Relaxed structures: MoVS3Te

Sheets with different numbers of (001) layers were taken from layered MoVS3Te, stacked as in the bulk. Indices refer to the conventional cell of the ordered crystal (Pm). Each sheet stands free in vacuum, and its atoms and in-plane lattice relaxed.

A sheet of MoVS3Te (Pm), 1 layer, spin-polarized, relaxed in PBE+D3(BJ) (VASP):
6
Lattice="3.2433 0 0 0 5.5935 0 0 0 16.3986" pbc="T T F"
Te 0 3.613 6.481
S 1.622 0.892 6.927
V 0 1.733 8.419
Mo 1.622 4.62 8.407
S 0 3.605 9.847
S 1.622 0.888 9.902

A sheet of MoVS3Te (Pm), 2 layers, spin-polarized, relaxed in PBE+D3(BJ) (VASP):
12
Lattice="3.2127 0 0 0 5.604 0 0 0 22.6388" pbc="T T F"
Te 0 3.626 6.452
S 1.606 0.899 6.889
V 0 1.751 8.386
Mo 1.606 4.639 8.384
S 0 3.617 9.819
S 1.606 0.896 9.864
Te 0 1.789 12.699
S 1.606 4.636 13.127
Mo 0 3.707 14.638
V 1.606 0.811 14.671
S 0 1.746 16.045
S 1.606 4.615 16.181
